Relaxed structures: SrZnGa

Films of SrZnGa with (100) faces were cut to different thicknesses. Each has the bulk's composition, and bare surfaces. Indices refer to the conventional cell of the ordered crystal (Imm2). The in-plane lattice was held at the bulk's, and all atoms relaxed.

The (100) surface of SrZnGa (Imm2), 4.6 Å film, relaxed in r2SCAN:
12
Lattice="7.6652 0 0 0 7.9576 0 0 0 15.298" pbc="T T F"
Sr 3.833 3.545 6.212
Sr 0 4.86 6.23
Zn 2.48 7.192 6.647
Zn 5.185 7.192 6.647
Ga 1.299 1.546 6.733
Ga 6.367 1.546 6.733
Ga 2.534 5.525 8.565
Ga 5.131 5.525 8.565
Zn 1.352 3.213 8.651
Zn 6.313 3.213 8.651
Sr 3.833 0.881 9.068
Sr 0 7.524 9.086

The (100) surface of SrZnGa (Imm2), 4.6 Å film, relaxed in PBEsol:
12
Lattice="7.5502 0 0 0 7.8515 0 0 0 15.298" pbc="T T F"
Sr 3.775 3.545 6.222
Sr 0 4.826 6.262
Zn 2.464 7.068 6.639
Zn 5.086 7.068 6.639
Ga 1.29 1.514 6.684
Ga 6.261 1.514 6.684
Ga 2.486 5.44 8.614
Ga 5.065 5.44 8.614
Zn 1.311 3.143 8.659
Zn 6.239 3.143 8.659
Sr 3.775 0.9 9.036
Sr 0 7.471 9.076

The (100) surface of SrZnGa (Imm2), 6.9 Å film, relaxed in r2SCAN:
18
Lattice="7.6652 0 0 0 7.9576 0 0 0 17.596" pbc="T T F"
Sr 3.833 3.833 6.224
Sr 0 4.667 6.292
Ga 1.305 1.637 6.489
Ga 6.36 1.637 6.489
Zn 2.472 7.128 6.603
Zn 5.193 7.128 6.603
Sr 3.833 0.977 8.798
Zn 1.341 2.994 8.798
Zn 6.324 2.994 8.798
Ga 2.463 5.457 8.798
Ga 5.202 5.457 8.798
Sr 0 7.701 8.798
Zn 2.472 7.128 10.993
Zn 5.193 7.128 10.993
Ga 1.305 1.637 11.107
Ga 6.36 1.637 11.107
Sr 0 4.667 11.304
Sr 3.833 3.833 11.372

The (100) surface of SrZnGa (Imm2), 6.9 Å film, relaxed in PBEsol:
18
Lattice="7.5502 0 0 0 7.8515 0 0 0 17.596" pbc="T T F"
Sr 3.775 3.786 6.247
Sr 0 4.635 6.312
Ga 1.298 1.609 6.499
Ga 6.253 1.609 6.499
Zn 2.437 7.021 6.624
Zn 5.113 7.021 6.624
Sr 3.775 0.972 8.798
Zn 1.315 2.964 8.798
Zn 6.235 2.964 8.798
Ga 2.416 5.374 8.798
Ga 5.134 5.374 8.798
Sr 0 7.595 8.798
Zn 2.437 7.021 10.972
Zn 5.113 7.021 10.972
Ga 1.298 1.609 11.097
Ga 6.253 1.609 11.097
Sr 3.775 3.786 11.349
Sr 0 4.635 11.284
